Relaxed structures: Y2AsBi

In Y2AsBi, every Y atom was replaced by Sc, La or Er. Each began in the structure of Y2AsBi, and the atoms and the lattice relaxed within its symmetry.

Y2AsBi (P4/mmm), relaxed in LDA (GPAW):
{"group": "P4/mmm", "cell": {"a": 4.205, "c": 5.949}, "sites": [["As", "1c", 0.5, 0.5, 0], ["Bi", "1b", 0, 0, 0.5], ["Y", "1a", 0, 0, 0], ["Y", "1d", 0.5, 0.5, 0.5]]}

Y2AsBi (P4/mmm), relaxed in MS1 (VASP):
{"group": "P4/mmm", "cell": {"a": 4.298, "c": 6.087}, "sites": [["As", "1c", 0.5, 0.5, 0], ["Bi", "1b", 0, 0, 0.5], ["Y", "1a", 0, 0, 0], ["Y", "1d", 0.5, 0.5, 0.5]]}

Y2AsBi (P4/mmm), relaxed in MS2 (GPAW):
{"group": "P4/mmm", "cell": {"a": 4.276, "c": 6.055}, "sites": [["As", "1c", 0.5, 0.5, 0], ["Bi", "1b", 0, 0, 0.5], ["Y", "1a", 0, 0, 0], ["Y", "1d", 0.5, 0.5, 0.5]]}

Y2AsBi (P4/mmm), relaxed in HSE03 (VASP):
{"group": "P4/mmm", "cell": {"a": 4.291, "c": 6.073}, "sites": [["As", "1c", 0.5, 0.5, 0], ["Bi", "1b", 0, 0, 0.5], ["Y", "1a", 0, 0, 0], ["Y", "1d", 0.5, 0.5, 0.5]]}

Y2AsBi (P4/mmm), relaxed in HSE06 (VASP):
{"group": "P4/mmm", "cell": {"a": 4.288, "c": 6.07}, "sites": [["As", "1c", 0.5, 0.5, 0], ["Bi", "1b", 0, 0, 0.5], ["Y", "1a", 0, 0, 0], ["Y", "1d", 0.5, 0.5, 0.5]]}

Y2AsBi (P4/mmm), relaxed in BLYP (SIESTA):
{"group": "P4/mmm", "cell": {"a": 4.378, "c": 6.194}, "sites": [["As", "1c", 0.5, 0.5, 0], ["Bi", "1b", 0, 0, 0.5], ["Y", "1a", 0, 0, 0], ["Y", "1d", 0.5, 0.5, 0.5]]}

Sc2AsBi (P4/mmm), relaxed in PBEsol (VASP):
{"group": "P4/mmm", "cell": {"a": 4.03, "c": 5.696}, "sites": [["As", "1c", 0.5, 0.5, 0], ["Bi", "1b", 0, 0, 0.5], ["Sc", "1a", 0, 0, 0], ["Sc", "1d", 0.5, 0.5, 0.5]]}

Sc2AsBi (P4/mmm), relaxed in LDA (GPAW):
{"group": "P4/mmm", "cell": {"a": 3.983, "c": 5.631}, "sites": [["As", "1c", 0.5, 0.5, 0], ["Bi", "1b", 0, 0, 0.5], ["Sc", "1a", 0, 0, 0], ["Sc", "1d", 0.5, 0.5, 0.5]]}

Sc2AsBi (P4/mmm), relaxed in MS1 (VASP):
{"group": "P4/mmm", "cell": {"a": 4.077, "c": 5.781}, "sites": [["As", "1c", 0.5, 0.5, 0], ["Bi", "1b", 0, 0, 0.5], ["Sc", "1a", 0, 0, 0], ["Sc", "1d", 0.5, 0.5, 0.5]]}

Sc2AsBi (P4/mmm), relaxed in MS2 (GPAW):
{"group": "P4/mmm", "cell": {"a": 4.054, "c": 5.737}, "sites": [["As", "1c", 0.5, 0.5, 0], ["Bi", "1b", 0, 0, 0.5], ["Sc", "1a", 0, 0, 0], ["Sc", "1d", 0.5, 0.5, 0.5]]}

Sc2AsBi (P4/mmm), relaxed in HSE06 (VASP):
{"group": "P4/mmm", "cell": {"a": 4.065, "c": 5.753}, "sites": [["As", "1c", 0.5, 0.5, 0], ["Bi", "1b", 0, 0, 0.5], ["Sc", "1a", 0, 0, 0], ["Sc", "1d", 0.5, 0.5, 0.5]]}

La2AsBi (P4/mmm), relaxed in LDA (GPAW):
{"group": "P4/mmm", "cell": {"a": 4.452, "c": 6.299}, "sites": [["As", "1c", 0.5, 0.5, 0], ["Bi", "1b", 0, 0, 0.5], ["La", "1a", 0, 0, 0], ["La", "1d", 0.5, 0.5, 0.5]]}

La2AsBi (P4/mmm), relaxed in MS1 (VASP):
{"group": "P4/mmm", "cell": {"a": 4.531, "c": 6.42}, "sites": [["As", "1c", 0.5, 0.5, 0], ["Bi", "1b", 0, 0, 0.5], ["La", "1a", 0, 0, 0], ["La", "1d", 0.5, 0.5, 0.5]]}

La2AsBi (P4/mmm), relaxed in HSE03 (VASP):
{"group": "P4/mmm", "cell": {"a": 4.532, "c": 6.416}, "sites": [["As", "1c", 0.5, 0.5, 0], ["Bi", "1b", 0, 0, 0.5], ["La", "1a", 0, 0, 0], ["La", "1d", 0.5, 0.5, 0.5]]}

La2AsBi (P4/mmm), relaxed in BLYP (SIESTA):
{"group": "P4/mmm", "cell": {"a": 4.638, "c": 6.568}, "sites": [["As", "1c", 0.5, 0.5, 0], ["Bi", "1b", 0, 0, 0.5], ["La", "1a", 0, 0, 0], ["La", "1d", 0.5, 0.5, 0.5]]}

La2AsBi (P4/mmm), held on the lattice of Y2AsBi, relaxed in r2SCAN (VASP):
{"group": "P4/mmm", "cell": {"a": 4.304, "c": 6.092}, "sites": [["As", "1c", 0.5, 0.5, 0], ["Bi", "1b", 0, 0, 0.5], ["La", "1a", 0, 0, 0], ["La", "1d", 0.5, 0.5, 0.5]]}

La2AsBi (P4/mmm), held on the lattice of Y2AsBi, relaxed in PBEsol (VASP):
{"group": "P4/mmm", "cell": {"a": 4.249, "c": 6.011}, "sites": [["As", "1c", 0.5, 0.5, 0], ["Bi", "1b", 0, 0, 0.5], ["La", "1a", 0, 0, 0], ["La", "1d", 0.5, 0.5, 0.5]]}

La2AsBi (P4/mmm), held on the lattice of Y2AsBi, relaxed in LDA (GPAW):
{"group": "P4/mmm", "cell": {"a": 4.205, "c": 5.949}, "sites": [["As", "1c", 0.5, 0.5, 0], ["Bi", "1b", 0, 0, 0.5], ["La", "1a", 0, 0, 0], ["La", "1d", 0.5, 0.5, 0.5]]}

La2AsBi (P4/mmm), held on the lattice of Y2AsBi, relaxed in MS1 (VASP):
{"group": "P4/mmm", "cell": {"a": 4.298, "c": 6.087}, "sites": [["As", "1c", 0.5, 0.5, 0], ["Bi", "1b", 0, 0, 0.5], ["La", "1a", 0, 0, 0], ["La", "1d", 0.5, 0.5, 0.5]]}

La2AsBi (P4/mmm), held on the lattice of Y2AsBi, relaxed in MS2 (GPAW):
{"group": "P4/mmm", "cell": {"a": 4.276, "c": 6.055}, "sites": [["As", "1c", 0.5, 0.5, 0], ["Bi", "1b", 0, 0, 0.5], ["La", "1a", 0, 0, 0], ["La", "1d", 0.5, 0.5, 0.5]]}

La2AsBi (P4/mmm), held on the lattice of Y2AsBi, relaxed in HSE06 (VASP):
{"group": "P4/mmm", "cell": {"a": 4.288, "c": 6.07}, "sites": [["As", "1c", 0.5, 0.5, 0], ["Bi", "1b", 0, 0, 0.5], ["La", "1a", 0, 0, 0], ["La", "1d", 0.5, 0.5, 0.5]]}
